Relaxed structures: NaYS2

In NaYS2, a fraction x of the Na atoms was replaced by Li. Every composition used one cell of 12 atoms with 3 of these sites, and the atoms and the lattice relaxed.

Na2LiY3S6 (C2/m), relaxed in LDA (GPAW):
{"group": "C2/m", "cell": {"a": 6.714, "b": 11.628, "c": 6.692, "beta": 109.53}, "sites": [["Li", "2a", 0, 0, 0], ["Na", "4g", 0, 0.3337, 0], ["S", "4i", 0.241, 0, 0.7377], ["S", "8j", 0.2483, 0.3357, 0.7378], ["Y", "2d", 0, 0.5, 0.5], ["Y", "4h", 0, 0.1672, 0.5]]}

LiYS2 (R-3m), relaxed in LDA (GPAW):
{"group": "R-3m", "cell": {"a": 3.826, "c": 17.956}, "sites": [["Li", "3a", 0, 0, 0], ["S", "6c", 0, 0, 0.2515], ["Y", "3b", 0, 0, 0.5]]}
